Relaxed structures: ScBi2FeO6

Biaxial strain was applied to ScBi2FeO6 in the (0001) plane. Positive strain is tensile. The atoms and the rest of the lattice relaxed, so that the only stress is the imposed one.

ScBi2FeO6 (R3), -2.4% biaxial strain in the (0001) plane, spin-polarized, relaxed in PBEsol (VASP):
{"group": "R3", "cell": {"a": 5.508, "c": 14.404}, "sites": [["Bi", "3a", 0, 0, 0.5007], ["Bi", "3a", 0, 0, 0.9994], ["Fe", "3a", 0, 0, 0.7205], ["O", "9b", 0.0935, 0.7478, 0.7844], ["O", "9b", 0.0954, 0.358, 0.2868], ["Sc", "3a", 0, 0, 0.2195]]}

ScBi2FeO6 (R3), -1.2% biaxial strain in the (0001) plane, spin-polarized, relaxed in PBEsol (VASP):
{"group": "R3", "cell": {"a": 5.576, "c": 14.228}, "sites": [["Bi", "3a", 0, 0, 0.0011], ["Bi", "3a", 0, 0, 0.4992], ["Fe", "3a", 0, 0, 0.2783], ["O", "9b", 0.0132, 0.5857, 0.5491], ["O", "9b", 0.0256, 0.4287, 0.0469], ["Sc", "3a", 0, 0, 0.7797]]}

ScBi2FeO6 (R3), +1.2% biaxial strain in the (0001) plane, spin-polarized, relaxed in PBEsol (VASP):
{"group": "R3", "cell": {"a": 5.712, "c": 13.928}, "sites": [["Bi", "3a", 0, 0, 0.0016], ["Bi", "3a", 0, 0, 0.4982], ["Fe", "3a", 0, 0, 0.2761], ["O", "9b", 0.0148, 0.5848, 0.5496], ["O", "9b", 0.0273, 0.4293, 0.0477], ["Sc", "3a", 0, 0, 0.7783]]}

ScBi2FeO6 (R3), +2.4% biaxial strain in the (0001) plane, spin-polarized, relaxed in PBEsol (VASP):
{"group": "R3", "cell": {"a": 5.779, "c": 13.808}, "sites": [["Bi", "3a", 0, 0, 0.0015], ["Bi", "3a", 0, 0, 0.4974], ["Fe", "3a", 0, 0, 0.275], ["O", "9b", 0.0156, 0.5836, 0.55], ["O", "9b", 0.0279, 0.4303, 0.0482], ["Sc", "3a", 0, 0, 0.7776]]}

ScBi2FeO6 (R3), +2.4% biaxial strain in the (0001) plane, other dimensions held, spin-polarized, relaxed in PBEsol (VASP):
{"group": "R3", "cell": {"a": 5.779, "c": 14.07}, "sites": [["Bi", "3a", 0, 0, 0.4946], ["Bi", "3a", 0, 0, 0.9988], ["Fe", "3a", 0, 0, 0.2753], ["O", "9b", 0.0153, 0.5803, 0.5508], ["O", "9b", 0.0268, 0.4321, 0.0489], ["Sc", "3a", 0, 0, 0.7783]]}
